Tetragonal Y5PtSe4 from first principles

The starting structure is a calculated one from the Alexandria database (agm006087134).

Structure relaxed by r2SCAN in our DFT code. Also run on that structure: the hybrid HSE06 (our DFT code). Relaxed separately: PBEsol (our DFT code) and the machine-learned potential PET-OMat-S.

Computing times, on virtual CPUs of a shared Intel Xeon server
Method | k-points | One run
r2SCAN (our DFT code) | 8×8×8 | 2.5 min on 1 CPU
r2SCAN (VASP) | 8×8×8 | not given
PBEsol (our DFT code) | 8×8×8 | 1.7 min on 1 CPU
r2SCAN+D3(BJ) (our DFT code) | 8×8×8 | 81 s on 1 CPU
HSE06 (our DFT code) | 8×8×8 | 62 s on 16 CPUs
PET-OMat-S | n/a | under 1 s on 1 CPU
One run is the wall time to compute the 10-atom cell from scratch, at fixed geometry with those k-points, plus any analysis of its bands, orbitals and charges, which differs between methods.

HSE06 tends to make a metal's bands too wide and its moments too large, so a GGA is often nearer to measurement. The density of states is a broadened average over interpolated bands, and can be 20% or more from the value at the Fermi level itself.

Tetragonal, I4/mmm (No. 139), with a = 4.059 Å, c = 29.411 Å
Se 4e (0, 0, 0.1056), 4e (0, 0, 0.3040)
Y 2a (0, 0, 0), 4e (0, 0, 0.2052), 4e (0, 0, 0.4048)
Pt 2b (0, 0, 1/2)

Property | r2SCAN | HSE06 | PBEsol | PET-OMat-S
Formation energy (eV/atom) | −1.894 | n/a | −1.706 | −1.661
Volume per atom (Å³) | 24.22 | n/a | 23.28 | 24.26
Bulk modulus (GPa) | n/a | n/a | 84 | 76
Density of states at E_F (states/eV per atom) | 0.45 | 0.37 | 0.50 | n/a
Shear modulus (GPa) | n/a | n/a | 39 | 28
Debye temperature from elasticity (K) | n/a | n/a | 279 | 238
Highest phonon at Γ (cm⁻¹) | n/a | n/a | 211 | 195

It has no band gap in r2SCAN, and the states at the Fermi level are mainly Y d. It has none in HSE06 either. With 11×11×11 k-points in place of 8×8×8, r2SCAN gives a density of states at E_F of 0.51 states/eV per atom.

At 0 K, PBEsol finds no imaginary vibration at the zone centre.